Relaxed structures: Co3NiCu4

The amount of Mn in Co3NiCu4 was varied, by putting it in place of one Co atom (site 1 of 3) in cells of 32 and 16 atoms. In each cell the atoms and the lattice relaxed.

Co3NiCu4 (P3m1), spin-polarized, relaxed in PBEsol (VASP):
{"group": "P3m1", "cell": {"a": 2.466, "c": 16.491}, "sites": [["Co", "1a", 0, 0, 0.0036], ["Co", "1a", 0, 0, 0.7515], ["Co", "1c", "2/3", "1/3", 0.3731], ["Cu", "1a", 0, 0, 0.2478], ["Cu", "1a", 0, 0, 0.4986], ["Cu", "1b", "1/3", "2/3", 0.626], ["Cu", "1c", "2/3", "1/3", 0.8771], ["Ni", "1b", "1/3", "2/3", 0.1223]]}

Mn substituting for Co (site 1 of 3) in Co3NiCu4 (P3m1), 8.33% Mn, spin-polarized, relaxed in r2SCAN (VASP):
{"group": "P3m1", "cell": {"a": 4.972, "c": 16.78}, "sites": [["Co", "1a", 0, 0, 0.7509], ["Co", "1b", "1/3", "2/3", 0.3729], ["Co", "3d", 0.0001, 0.5001, 0.0041], ["Co", "3d", 0.0002, 0.5001, 0.7506], ["Co", "3d", 0.3331, 0.1665, 0.3733], ["Cu", "1a", 0, 0, 0.2476], ["Cu", "1a", 0, 0, 0.4991], ["Cu", "1b", "1/3", "2/3", 0.8778], ["Cu", "1c", "2/3", "1/3", 0.6249], ["Cu", "3d", 0.0001, 0.5, 0.499], ["Cu", "3d", 0.1667, 0.3334, 0.625], ["Cu", "3d", 0.3352, 0.1676, 0.8761], ["Cu", "3d", 0.5004, 0.0007, 0.2478], ["Mn", "1a", 0, 0, 0.0035], ["Ni", "1c", "2/3", "1/3", 0.1227], ["Ni", "3d", 0.168, 0.336, 0.1244]]}

Mn substituting for Co (site 1 of 3) in Co3NiCu4 (P3m1), 8.33% Mn, spin-polarized, relaxed in PBEsol (VASP):
{"group": "P3m1", "cell": {"a": 4.939, "c": 16.518}, "sites": [["Co", "1a", 0, 0, 0.7512], ["Co", "1b", "1/3", "2/3", 0.3731], ["Co", "3d", 0.0003, 0.5002, 0.7509], ["Co", "3d", 0.3331, 0.1666, 0.3734], ["Co", "3d", 0.5003, 0.0006, 0.0037], ["Cu", "1a", 0, 0, 0.2482], ["Cu", "1a", 0, 0, 0.4984], ["Cu", "1b", "1/3", "2/3", 0.8773], ["Cu", "1c", "2/3", "1/3", 0.6257], ["Cu", "3d", 0.0001, 0.5, 0.4984], ["Cu", "3d", 0.1666, 0.3332, 0.6257], ["Cu", "3d", 0.3349, 0.1674, 0.8763], ["Cu", "3d", 0.5003, 0.0007, 0.2484], ["Mn", "1a", 0, 0, 0.0033], ["Ni", "1c", "2/3", "1/3", 0.1218], ["Ni", "3d", 0.1675, 0.3351, 0.1235]]}

Mn substituting for Co (site 1 of 3) in Co3NiCu4 (P3m1), 16.7% Mn, spin-polarized, relaxed in r2SCAN (VASP):
16
Lattice="2.5061 0 0 -1.2531 2.1704 0 0 0 33.4685" pbc="T T T"
Mn 0 0 0.068
Ni 0 1.447 2.119
Cu 0 0 4.19
Co 1.253 0.723 6.283
Cu 0 0 8.381
Cu 0 1.447 10.483
Co 0 0 12.585
Cu 1.253 0.723 14.688
Co 0 0 16.801
Ni 0 1.447 18.791
Cu 0 0 20.859
Co 1.253 0.723 22.951
Cu 0 0 25.05
Cu 0 1.447 27.153
Co 0 0 29.251
Cu 1.253 0.723 31.36

Mn substituting for Co (site 1 of 3) in Co3NiCu4 (P3m1), 16.7% Mn, spin-polarized, relaxed in PBEsol (VASP):
16
Lattice="2.4642 0 0 -1.2321 2.1341 0 0 0 33.0177" pbc="T T T"
Mn 0 0 0.086
Ni 0 1.423 2.023
Cu 0 0 4.101
Co 1.232 0.711 6.169
Cu 0 0 8.236
Cu 0 1.423 10.338
Co 0 0 12.407
Cu 1.232 0.711 14.48
Co 0 0 16.567
Ni 0 1.423 18.524
Cu 0 0 20.594
Co 1.232 0.711 22.662
Cu 0 0 24.73
Cu 0 1.423 26.832
Co 0 0 28.901
Cu 1.232 0.711 30.982
